Relaxed structures: MnFePtCo5

A uniaxial stress strained MnFePtCo5 along [010]. Positive strain is tensile. Indices refer to the conventional cell of the ordered crystal (Pmmm). On the tetragonal axes of the simpler crystal in which Mn and Fe aren't told apart, [010] is of the type <100>. The atoms and the rest of the lattice relaxed, so that the only stress is the imposed one.

MnFePtCo5 (Pmmm), -2% uniaxial strain along [010], spin-polarized, relaxed in PBE (VASP):
{"group": "Pmmm", "cell": {"a": 3.662, "b": 5.023, "c": 5.156}, "sites": [["Co", "1e", 0, 0.5, 0], ["Co", "4v", 0.5, 0.2562, 0.2361], ["Fe", "1a", 0, 0, 0], ["Mn", "1g", 0, 0.5, 0.5], ["Pt", "1c", 0, 0, 0.5]]}

MnFePtCo5 (Pmmm), -1% uniaxial strain along [010], spin-polarized, relaxed in PBE (VASP):
{"group": "Pmmm", "cell": {"a": 3.64, "b": 5.074, "c": 5.154}, "sites": [["Co", "1e", 0, 0.5, 0], ["Co", "4v", 0.5, 0.2564, 0.2361], ["Fe", "1a", 0, 0, 0], ["Mn", "1g", 0, 0.5, 0.5], ["Pt", "1c", 0, 0, 0.5]]}

MnFePtCo5 (Pmmm), +1% uniaxial strain along [010], spin-polarized, relaxed in PBE (VASP):
{"group": "Pmmm", "cell": {"a": 3.591, "b": 5.158, "c": 5.176}, "sites": [["Co", "1c", 0, 0, 0.5], ["Co", "4v", 0.5, 0.2358, 0.2567], ["Fe", "1a", 0, 0, 0], ["Mn", "1g", 0, 0.5, 0.5], ["Pt", "1e", 0, 0.5, 0]]}

MnFePtCo5 (Pmmm), +2% uniaxial strain along [010], spin-polarized, relaxed in PBE (VASP):
{"group": "Pmmm", "cell": {"a": 3.565, "b": 5.162, "c": 5.228}, "sites": [["Co", "1c", 0, 0, 0.5], ["Co", "4v", 0.5, 0.2356, 0.2568], ["Fe", "1a", 0, 0, 0], ["Mn", "1g", 0, 0.5, 0.5], ["Pt", "1e", 0, 0.5, 0]]}

MnFePtCo5 (Pmmm), +2% uniaxial strain along [010], other dimensions held, spin-polarized, relaxed in PBE (VASP):
{"group": "Pmmm", "cell": {"a": 3.616, "b": 5.155, "c": 5.228}, "sites": [["Co", "1c", 0, 0, 0.5], ["Co", "4v", 0.5, 0.2358, 0.2564], ["Fe", "1a", 0, 0, 0], ["Mn", "1g", 0, 0.5, 0.5], ["Pt", "1e", 0, 0.5, 0]]}
